Monoclinic HfTaW2Si4C8 from first principles

This crystal was derived from HfWSi2C4 (P3m1; itself made from SiC by substitution) by replacing 50% of the Hf by Ta in an ordered pattern.

PBEsol: plane-wave DFT (VASP), gave the structure
PET-MAD-S 1.6: machine-learned potential, relaxed for itself

Computing times, on virtual CPUs of a shared Intel Xeon server
Method | k-points | One run
PBEsol (VASP) | 9×9×9 | 3.7 min on 8 CPUs
r2SCAN (VASP) | 9×9×9 | 6.4 min on 8 CPUs
OFR2 (VASP) | 9×9×9 | 5.1 min on 8 CPUs
PET-MAD-S 1.6 | n/a | under 1 s on 1 CPU
One run is the wall time to compute the 16-atom cell from scratch, at fixed geometry with those k-points, plus any analysis of its bands, orbitals and charges, which differs between methods.

The formation energy's elemental references include diamond-cubic C. The density of states is a broadened average over interpolated bands, and can be 20% or more from the value at the Fermi level itself.

The crystal is monoclinic, Cm (No. 8), with a = 22.704 Å, b = 3.165 Å, c = 5.480 Å, β = 103.6°. Its sites are C 2a (0.3806, 0, 0.388), 2a (0.8792, 0, 0.871), 2a (0.6255, 0, 0.294), 2a (0.1253, 0, 0.790), 2a (0.2400, 0, 0.570), 2a (0.7363, 0, 0.067), 2a (0.0119, 0, 0.344), 2a (0.5142, 0, 0.854); Si 2a (0.7133, 0, 0.378), 2a (0.2128, 0, 0.878), 2a (0.0988, 0, 0.433), 2a (0.6003, 0, 0.935); Ta 2a (0.3384, 0, 0.672); Hf 2a (0.8364, 0, 0.170); W 2a (0.4696, 0, 0.476), 2a (0.9692, 0, 0.966).

Property | PBEsol | PET-MAD-S 1.6
Formation energy (eV/atom) | 0.109 | −0.008
Volume per atom (Å³) | 11.96 | 12.05
Bulk modulus (GPa) | n/a | 208
Density of states within 0.4 eV of E_F (states/eV per atom) | 0.33 | n/a

It has no band gap in PBEsol.

At 0 K, PET-MAD-S 1.6 finds no imaginary vibration in a supercell of 32 atoms. In PBEsol it is unstable against its elements.